Relaxed structures: InAlSb2

Films of InAlSb2 with (11-20) faces were cut to different thicknesses. Each has the bulk's composition, and bare surfaces. Indices refer to the conventional cell of the ordered crystal (R3m). On the cubic axes of the simpler crystal in which Al and In aren't told apart, (11-20) is of the type {110}. The in-plane lattice was held at the bulk's, and all atoms relaxed.

The (11-20) surface of InAlSb2 (R3m), 4.4 Å film, relaxed in LDA (VASP):
8
Lattice="7.7053 -0.0001 0 -2.5701 7.2669 0 0 0 15.2246" pbc="T T F"
Sb 4.132 2.634 6.118
Sb -1.151 6.158 6.283
In 3.662 0.174 7.338
Al 6.197 3.751 7.328
Al 7.482 0.118 7.896
In 2.377 3.808 7.887
Sb 0.134 2.524 8.941
Sb 2.846 6.267 9.107

The (11-20) surface of InAlSb2 (R3m), 6.7 Å film, relaxed in LDA (VASP):
12
Lattice="7.7053 -0.0001 0 -2.5701 7.2669 0 0 0 17.4491" pbc="T T F"
Sb 3.9 2.82 6.157
Sb -1.41 6.316 6.307
In 3.653 0.152 6.901
Al 6.203 3.77 7.037
Sb 0.149 2.521 8.725
In 2.852 3.449 8.725
Sb 2.85 6.264 8.725
Al -2.3 7.067 8.725
Al 6.203 3.77 10.412
In 3.653 0.152 10.548
Sb -1.41 6.316 11.142
Sb 3.9 2.82 11.292

The (11-20) surface of InAlSb2 (R3m), 8.9 Å film, relaxed in LDA (VASP):
16
Lattice="7.7053 -0.0001 0 -2.5701 7.2669 0 0 0 19.6737" pbc="T T F"
Sb 3.915 2.805 6.06
Sb -1.401 6.325 6.332
In 3.611 0.219 7.04
Al 6.122 3.799 7.12
In 2.713 3.525 8.503
Al -2.406 7.151 8.653
Sb 0.07 2.577 8.785
Sb 2.78 6.3 8.837
Sb 4.065 2.667 10.837
Sb -1.216 6.211 10.888
Al -1.121 3.517 11.02
In 1.428 7.159 11.171
Al 7.407 0.165 12.553
In 2.326 3.852 12.634
Sb -0.116 2.691 13.342
Sb 2.63 6.439 13.613

The (11-20) surface of InAlSb2 (R3m), 11.1 Å film, relaxed in LDA (VASP):
20
Lattice="7.7053 -0.0001 0 -2.5701 7.2669 0 0 0 21.8983" pbc="T T F"
Sb 3.867 2.853 6.111
Sb -1.453 6.345 6.355
In 3.571 0.236 6.969
Al 6.104 3.816 7.124
In 2.715 3.532 8.595
Sb 2.77 6.31 8.707
Al -2.425 7.162 8.696
Sb 0.065 2.586 8.771
Sb 4.016 2.704 10.949
Al -1.162 3.562 10.949
Sb -1.281 6.255 10.949
In 1.366 7.184 10.949
Sb 0.065 2.586 13.128
Sb 2.77 6.31 13.192
Al -2.425 7.162 13.202
In 2.715 3.532 13.303
Al 6.104 3.816 14.774
In 3.571 0.236 14.929
Sb -1.453 6.345 15.544
Sb 3.867 2.853 15.788
